Relaxed structures: Pd4CoCu3O8

In Pd4CoCu3O8, every Pd atom was replaced by Ni or Pt. Each began in the structure of Pd4CoCu3O8, and the atoms and the lattice relaxed within its symmetry.

Pd4CoCu3O8 (R-3m), spin-polarized, relaxed in PBEsol (VASP):
{"group": "R-3m", "cell": {"a": 5.782, "c": 17.791}, "sites": [["Co", "3a", 0, 0, 0], ["Cu", "9e", 0, 0.5, 0], ["O", "6c", 0, 0, 0.3903], ["O", "18h", 0.0172, 0.5086, 0.6097], ["Pd", "3b", 0, 0, 0.5], ["Pd", "9d", 0, 0.5, 0.5]]}

Pt4CoCu3O8 (R-3m), spin-polarized, relaxed in PBEsol (VASP):
{"group": "R-3m", "cell": {"a": 5.735, "c": 18.003}, "sites": [["Co", "3b", 0, 0, 0.5], ["Cu", "9d", 0, 0.5, 0.5], ["O", "6c", 0, 0, 0.1085], ["O", "18h", 0.0169, 0.5084, 0.1089], ["Pt", "3a", 0, 0, 0], ["Pt", "9e", 0, 0.5, 0]]}

Ni4CoCu3O8 (R-3m), held on the lattice of Pd4CoCu3O8, spin-polarized, relaxed in PBEsol (VASP):
{"group": "R-3m", "cell": {"a": 5.782, "c": 17.791}, "sites": [["Co", "3b", 0, 0, 0.5], ["Cu", "9d", 0, 0.5, 0.5], ["Ni", "3a", 0, 0, 0], ["Ni", "9e", 0, 0.5, 0], ["O", "6c", 0, 0, 0.1018], ["O", "18h", 0.0183, 0.5092, 0.1032]]}
